Relaxed structures: TaSi2C3

In TaSi2C3, one Ta atom in 8 (site 2 of 2) was replaced by Sc, Cr or Nb. All runs used one cell of 48 atoms, in which the atoms and the lattice relaxed.

Sc substituting for Ta (site 2 of 2) in TaSi2C3 (P3m1), 1 in 8, relaxed in PBEsol:
{"group": "P3m1", "cell": {"a": 6.34, "c": 15.976}, "sites": [["C", "1a", 0, 0, 0.0148], ["C", "1a", 0, 0, 0.7094], ["C", "1b", "1/3", "2/3", 0.3976], ["C", "1b", "1/3", "2/3", 0.8652], ["C", "1c", "2/3", "1/3", 0.2086], ["C", "1c", "2/3", "1/3", 0.5518], ["C", "3d", 0.0003, 0.5001, 0.7086], ["C", "3d", 0.0004, 0.5002, 0.0222], ["C", "3d", 0.1665, 0.333, 0.5521], ["C", "3d", 0.1691, 0.3382, 0.2112], ["C", "3d", 0.3335, 0.1668, 0.3967], ["C", "3d", 0.3356, 0.1678, 0.8645], ["Sc", "1a", 0, 0, 0.1515], ["Si", "1a", 0, 0, 0.8293], ["Si", "1b", "1/3", "2/3", 0.5147], ["Si", "1b", "1/3", "2/3", 0.9857], ["Si", "1c", "2/3", "1/3", 0.6716], ["Si", "3d", 0.1665, 0.333, 0.6717], ["Si", "3d", 0.3314, 0.1657, 0.9846], ["Si", "3d", 0.3331, 0.1666, 0.5142], ["Si", "3d", 0.5002, 0.0005, 0.8279], ["Ta", "1c", "2/3", "1/3", 0.3383], ["Ta", "3d", 0.0044, 0.5022, 0.1566], ["Ta", "3d", 0.1673, 0.3346, 0.3385]]}

Cr substituting for Ta (site 2 of 2) in TaSi2C3 (P3m1), 1 in 8, spin-polarized, relaxed in PBEsol:
{"group": "P3m1", "cell": {"a": 6.3, "c": 15.906}, "sites": [["C", "1a", 0, 0, 0.025], ["C", "1a", 0, 0, 0.7095], ["C", "1b", "1/3", "2/3", 0.3978], ["C", "1b", "1/3", "2/3", 0.8661], ["C", "1c", "2/3", "1/3", 0.206], ["C", "1c", "2/3", "1/3", 0.5512], ["C", "3d", 0.1555, 0.3111, 0.2074], ["C", "3d", 0.1664, 0.3328, 0.552], ["C", "3d", 0.3321, 0.1661, 0.3952], ["C", "3d", 0.3328, 0.1664, 0.8664], ["C", "3d", 0.5001, 0.0002, 0.7094], ["C", "3d", 0.5003, 0.0007, 0.0223], ["Cr", "1a", 0, 0, 0.1544], ["Si", "1a", 0, 0, 0.8291], ["Si", "1b", "1/3", "2/3", 0.515], ["Si", "1b", "1/3", "2/3", 0.9865], ["Si", "1c", "2/3", "1/3", 0.6716], ["Si", "3d", 0.1665, 0.3331, 0.6719], ["Si", "3d", 0.3303, 0.1651, 0.9871], ["Si", "3d", 0.333, 0.1665, 0.5133], ["Si", "3d", 0.5002, 0.0004, 0.8293], ["Ta", "1c", "2/3", "1/3", 0.3347], ["Ta", "3d", 0.0071, 0.5035, 0.1557], ["Ta", "3d", 0.1684, 0.3367, 0.3361]]}

Nb substituting for Ta (site 2 of 2) in TaSi2C3 (P3m1), 1 in 8, relaxed in PBEsol:
{"group": "P3m1", "cell": {"a": 6.322, "c": 15.996}, "sites": [["C", "1a", 0, 0, 0.0185], ["C", "1a", 0, 0, 0.7092], ["C", "1b", "1/3", "2/3", 0.3988], ["C", "1b", "1/3", "2/3", 0.865], ["C", "1c", "2/3", "1/3", 0.2081], ["C", "1c", "2/3", "1/3", 0.552], ["C", "3d", 0, 0.5, 0.7088], ["C", "3d", 0.1645, 0.329, 0.2113], ["C", "3d", 0.1664, 0.3329, 0.5524], ["C", "3d", 0.3339, 0.1669, 0.8648], ["C", "3d", 0.3339, 0.167, 0.3968], ["C", "3d", 0.5001, 0.0002, 0.021], ["Nb", "1a", 0, 0, 0.1517], ["Si", "1a", 0, 0, 0.8284], ["Si", "1b", "1/3", "2/3", 0.5154], ["Si", "1b", "1/3", "2/3", 0.9852], ["Si", "1c", "2/3", "1/3", 0.6715], ["Si", "3d", 0.1665, 0.333, 0.6717], ["Si", "3d", 0.3334, 0.1667, 0.5142], ["Si", "3d", 0.3341, 0.1671, 0.9847], ["Si", "3d", 0.5, 0, 0.828], ["Ta", "1c", "2/3", "1/3", 0.3362], ["Ta", "3d", 0.0037, 0.5018, 0.1555], ["Ta", "3d", 0.1679, 0.3357, 0.3391]]}
